Relaxed structures: TaRu3Al2

Films of TaRu3Al2 with (110) faces were cut to different thicknesses. Each has the bulk's composition, and bare surfaces. The in-plane lattice was held at the bulk's, and all atoms relaxed.

The (110) surface of TaRu3Al2 (P4/mmm), 4.3 Å film, relaxed in r2SCAN:
12
Lattice="9.0262 0 0 0 4.3392 0 0 0 15.1654" pbc="T T F"
Al 2.961 2.17 6.355
Al 6.065 2.17 6.355
Ta 0 2.17 6.49
Ru 1.527 0 6.602
Ru 7.499 0 6.602
Ru 4.513 0 6.809
Ru 4.513 2.17 8.357
Ru 1.527 2.17 8.563
Ru 7.499 2.17 8.563
Ta 0 0 8.675
Al 2.961 0 8.811
Al 6.065 0 8.811

The (110) surface of TaRu3Al2 (P4/mmm), 4.3 Å film, relaxed in PBEsol:
12
Lattice="8.9917 0 0 0 4.3266 0 0 0 15.1654" pbc="T T F"
Al 2.955 2.163 6.32
Al 6.037 2.163 6.32
Ta 0 2.163 6.486
Ru 1.523 0 6.618
Ru 7.469 0 6.618
Ru 4.496 0 6.829
Ru 4.496 2.163 8.336
Ru 1.523 2.163 8.547
Ru 7.469 2.163 8.547
Ta 0 0 8.679
Al 2.955 0 8.845
Al 6.037 0 8.845

The (110) surface of TaRu3Al2 (P4/mmm), 4.3 Å film, relaxed in r2SCAN+SOC:
12
Lattice="9.0249 0 0 0 4.3407 0 0 0 15.1654" pbc="T T F"
Al 2.964 2.17 6.354
Al 6.061 2.17 6.354
Ta 0 2.17 6.489
Ru 1.526 0 6.603
Ru 7.499 0 6.603
Ru 4.512 0 6.803
Ru 4.512 2.17 8.363
Ru 1.526 2.17 8.563
Ru 7.499 2.17 8.563
Ta 0 0 8.677
Al 2.964 0 8.811
Al 6.061 0 8.811

The (110) surface of TaRu3Al2 (P4/mmm), 6.5 Å film, relaxed in r2SCAN:
18
Lattice="9.0262 0 0 0 4.3392 0 0 0 17.3307" pbc="T T F"
Ta 0 2.17 6.474
Al 3.075 2.17 6.508
Al 5.952 2.17 6.508
Ru 1.57 0 6.592
Ru 4.513 0 6.572
Ru 7.456 0 6.592
Ta 0 0 8.665
Al 3.096 0 8.665
Al 5.93 0 8.665
Ru 1.499 2.17 8.665
Ru 4.513 2.17 8.665
Ru 7.527 2.17 8.665
Ru 1.57 0 10.738
Ru 7.456 0 10.738
Ru 4.513 0 10.759
Al 3.075 2.17 10.823
Al 5.952 2.17 10.823
Ta 0 2.17 10.857

The (110) surface of TaRu3Al2 (P4/mmm), 6.5 Å film, relaxed in PBEsol:
18
Lattice="8.9917 0 0 0 4.3266 0 0 0 17.3307" pbc="T T F"
Ta 0 2.163 6.486
Al 3.059 2.163 6.488
Al 5.933 2.163 6.488
Ru 1.565 0 6.602
Ru 4.496 0 6.585
Ru 7.427 0 6.602
Ta 0 0 8.665
Al 3.078 0 8.665
Al 5.914 0 8.665
Ru 1.5 2.163 8.665
Ru 4.496 2.163 8.665
Ru 7.492 2.163 8.665
Ru 1.565 0 10.729
Ru 4.496 0 10.745
Ru 7.427 0 10.729
Ta 0 2.163 10.845
Al 3.059 2.163 10.843
Al 5.933 2.163 10.843

The (110) surface of TaRu3Al2 (P4/mmm), 6.5 Å film, relaxed in r2SCAN+SOC:
18
Lattice="9.0249 0 0 0 4.3407 0 0 0 17.3307" pbc="T T F"
Ta 0 2.17 6.474
Al 3.073 2.17 6.508
Al 5.952 2.17 6.508
Ru 1.568 0 6.593
Ru 4.512 0 6.572
Ru 7.456 0 6.593
Ta 0 0 8.665
Al 3.095 0 8.665
Al 5.93 0 8.665
Ru 1.499 2.17 8.665
Ru 4.512 2.17 8.665
Ru 7.526 2.17 8.665
Ru 1.568 0 10.738
Ru 7.456 0 10.738
Ru 4.512 0 10.759
Al 3.073 2.17 10.823
Al 5.952 2.17 10.823
Ta 0 2.17 10.857

The (110) surface of TaRu3Al2 (P4/mmm), 8.7 Å film, relaxed in r2SCAN:
24
Lattice="9.0262 0 0 0 4.3392 0 0 0 19.4961" pbc="T T F"
Ta 0 2.17 6.452
Al 3.071 2.17 6.522
Al 5.955 2.17 6.522
Ru 1.57 0 6.592
Ru 4.513 0 6.568
Ru 7.456 0 6.592
Ta 0 0 8.614
Al 3.099 0 8.689
Al 5.927 0 8.689
Ru 1.518 2.17 8.665
Ru 4.513 2.17 8.685
Ru 7.508 2.17 8.665
Ru 1.518 0 10.831
Ru 4.513 0 10.811
Ru 7.508 0 10.831
Al 3.099 2.17 10.807
Al 5.927 2.17 10.807
Ta 0 2.17 10.882
Ru 1.57 2.17 12.904
Ru 4.513 2.17 12.928
Ru 7.456 2.17 12.904
Ta 0 0 13.045
Al 3.071 0 12.974
Al 5.955 0 12.974

The (110) surface of TaRu3Al2 (P4/mmm), 8.7 Å film, relaxed in PBEsol:
24
Lattice="8.9917 0 0 0 4.3266 0 0 0 19.4961" pbc="T T F"
Ta 0 2.163 6.46
Al 3.053 2.163 6.498
Al 5.939 2.163 6.498
Ru 1.567 0 6.609
Ru 4.496 0 6.594
Ru 7.425 0 6.609
Ta 0 0 8.622
Al 3.08 0 8.702
Al 5.912 0 8.702
Ru 1.515 2.163 8.665
Ru 4.496 2.163 8.682
Ru 7.476 2.163 8.665
Ru 1.515 0 10.831
Ru 4.496 0 10.814
Ru 7.476 0 10.831
Al 3.08 2.163 10.794
Al 5.912 2.163 10.794
Ta 0 2.163 10.874
Ru 1.567 2.163 12.887
Ru 4.496 2.163 12.902
Ru 7.425 2.163 12.887
Ta 0 0 13.036
Al 3.053 0 12.998
Al 5.939 0 12.998

The (110) surface of TaRu3Al2 (P4/mmm), 8.7 Å film, relaxed in r2SCAN+SOC:
24
Lattice="9.0249 0 0 0 4.3407 0 0 0 19.4961" pbc="T T F"
Ta 0 2.17 6.452
Al 3.071 2.17 6.52
Al 5.954 2.17 6.52
Ru 1.569 0 6.592
Ru 4.512 0 6.569
Ru 7.456 0 6.592
Ta 0 0 8.616
Al 3.098 0 8.69
Al 5.927 0 8.69
Ru 1.518 2.17 8.665
Ru 4.512 2.17 8.685
Ru 7.507 2.17 8.665
Ru 1.518 0 10.831
Ru 4.512 0 10.811
Ru 7.507 0 10.831
Al 3.098 2.17 10.806
Al 5.927 2.17 10.806
Ta 0 2.17 10.88
Ru 1.569 2.17 12.904
Ru 4.512 2.17 12.927
Ru 7.456 2.17 12.904
Ta 0 0 13.044
Al 3.071 0 12.976
Al 5.954 0 12.976
